Relaxed structures: InGa2AlO6

In InGa2AlO6, every In atom was replaced by Sc or Lu. Each began in the structure of InGa2AlO6, and the atoms and the lattice relaxed within its symmetry.

ScGa2AlO6 (R3), relaxed in PBEsol (VASP):
{"group": "R3", "cell": {"a": 5.021, "c": 13.538}, "sites": [["Al", "3a", 0, 0, 0.3493], ["Ga", "3a", 0, 0, 0.6466], ["Ga", "3a", 0, 0, 0.8567], ["O", "9b", 0.035, 0.6741, 0.9212], ["O", "9b", 0.0501, 0.3488, 0.4157], ["Sc", "3a", 0, 0, 0.1368]]}

ScGa2AlO6 (R3), relaxed in r2SCAN (our DFT code):
{"group": "R3", "cell": {"a": 5.01, "c": 13.529}, "sites": [["Al", "3a", 0, 0, 0.3493], ["Ga", "3a", 0, 0, 0.647], ["Ga", "3a", 0, 0, 0.8564], ["O", "9b", 0.0338, 0.6744, 0.9213], ["O", "9b", 0.0509, 0.3487, 0.4155], ["Sc", "3a", 0, 0, 0.1371]]}

ScGa2AlO6 (R3), relaxed in PBE (SIESTA):
{"group": "R3", "cell": {"a": 5.092, "c": 13.689}, "sites": [["Al", "3a", 0, 0, 0.6502], ["Ga", "3a", 0, 0, 0.142], ["Ga", "3a", 0, 0, 0.3537], ["O", "9b", 0.0071, 0.7039, 0.7456], ["O", "9b", 0.0146, 0.3811, 0.9177], ["Sc", "3a", 0, 0, 0.8641]]}

LuGa2AlO6 (R3), relaxed in PBEsol (VASP):
{"group": "R3", "cell": {"a": 5.097, "c": 13.596}, "sites": [["Al", "3a", 0, 0, 0.3485], ["Ga", "3a", 0, 0, 0.6472], ["Ga", "3a", 0, 0, 0.857], ["Lu", "3a", 0, 0, 0.1291], ["O", "9b", 0.0353, 0.68, 0.9233], ["O", "9b", 0.0728, 0.3477, 0.4161]]}

LuGa2AlO6 (R3), relaxed in r2SCAN (our DFT code):
{"group": "R3", "cell": {"a": 5.085, "c": 13.58}, "sites": [["Al", "3a", 0, 0, 0.6515], ["Ga", "3a", 0, 0, 0.1433], ["Ga", "3a", 0, 0, 0.3525], ["Lu", "3a", 0, 0, 0.8709], ["O", "9b", 0.0137, 0.7009, 0.7432], ["O", "9b", 0.0143, 0.4065, 0.9174]]}
